IrRhCo8 (P3m1)

This crystal was built from RuRhCo8 (P3m1; itself made from Co by substitution) by replacing Ru by Ir.

We optimised the atoms and lattice with plane-wave PBE in VASP, keeping the symmetry. We then ran r2SCAN+rVV10 (VASP) on the result. For comparison we relaxed it with the machine-learned potential SevenNet-0.

Computing times, on virtual CPUs of a shared server
Method | k-points | One run
PBE (VASP) | 13×13×2 | 4.3 min on 8 CPUs
r2SCAN+rVV10 (VASP) | 13×13×2 | 19 min on 12 CPUs
SevenNet-0 | n/a | under 1 s on 1 CPU
One run is the wall time to compute the 10-atom cell from scratch, at fixed geometry with those k-points, plus any analysis of its bands, orbitals and charges, which differs between methods.

The density of states is a broadened average over interpolated bands, and can be 20% or more from the value at the Fermi level itself. The spins were started parallel, and another order may lie lower.

data_IrRhCo8
_symmetry_space_group_name_H-M 'P3m1'
_symmetry_Int_Tables_number 156
_cell_length_a 2.588
_cell_length_b 2.588
_cell_length_c 20.364
_cell_angle_alpha 90
_cell_angle_beta 90
_cell_angle_gamma 120
loop_
_atom_site_label
_atom_site_fract_x
_atom_site_fract_y
_atom_site_fract_z
Co1 0 0 0.0506
Co2 0 0 0.2602
Co3 0.3333 0.6667 0.3561
Co4 0 0 0.4533
Co5 0.3333 0.6667 0.5498
Co6 0 0 0.6465
Co7 0.3333 0.6667 0.7435
Co8 0 0 0.8395
Ir1 0.3333 0.6667 0.9454
Rh1 0.3333 0.6667 0.155

At 0 K, SevenNet-0 finds no imaginary vibration at the zone centre. In PBE it is unstable against its elements.

Property | Method and value
Formation energy (eV/atom) | PBE gives 0.057, SevenNet-0 gives 0.047
Spin moment per atom (μB) | PBE gives 1.41, r2SCAN+rVV10 gives 1.59
Volume per atom (Å³) | PBE gives 11.81, SevenNet-0 gives 11.68
Bulk modulus (GPa) | SevenNet-0 gives 229
Density of states at E_F (states/eV per atom) | PBE gives 1.07, r2SCAN+rVV10 gives 0.85

It has no band gap in PBE, and the states at the Fermi level are mainly Co d.